Monoclinic CrCoNi2B4 from first principles

CrCoNi2B4 was derived from FeCoNi2B4 (Pm; itself made from FeB by substitution) by replacing Fe by Cr.

Method
VASP relaxed the cell in PBE, with PBE PAW potentials (B, Cr_pv, Co, Ni), a 520 eV cutoff, Gaussian smearing of 0.1 eV. A copy was also relaxed with the machine-learned potential SevenNet-l3i5.

Computing times, on virtual CPUs of a shared server
Method | k-points | One run
PBE (VASP) | 10×12×7 | 85 s on 4 CPUs
SevenNet-l3i5 | n/a | under 1 s on 1 CPU
One run is the wall time to compute the 8-atom cell from scratch, at fixed geometry with those k-points, plus any analysis of its bands, orbitals and charges, which differs between methods.

The density of states is a broadened average over interpolated bands, and can be 20% or more from the value at the Fermi level itself. The properties listed below are for a state with no moment on Co, Cr or Ni.

Properties
Property | PBE | SevenNet-l3i5
Formation energy (eV/atom) | −0.333 | −0.333
Volume per atom (Å³) | 8.10 | 8.21
Bulk modulus (GPa) | n/a | 261
Density of states at E_F (states/eV per atom) | 0.51 | n/a

It has no band gap in PBE, and the states at the Fermi level are mainly Cr d, Co d and Ni d.

Stability
At 0 K, SevenNet-l3i5 finds no imaginary vibration in a supercell of 64 atoms.

Structure
{"space_group": "Pm (No. 6)", "abc_angstrom": [4.03, 2.994, 5.37], "angles": [90, 90.91, 90], "sites": [["B", "1b", 0.8808, 0.5, 0.9626], ["B", "1a", 0.1092, 0, 0.0295], ["B", "1a", 0.3915, 0, 0.536], ["B", "1b", 0.6244, 0.5, 0.4707], ["Cr", "1b", 0.3718, 0.5, 0.8195], ["Co", "1a", 0.88, 0, 0.6779], ["Ni", "1a", 0.6209, 0, 0.1784], ["Ni", "1b", 0.1214, 0.5, 0.3254]]}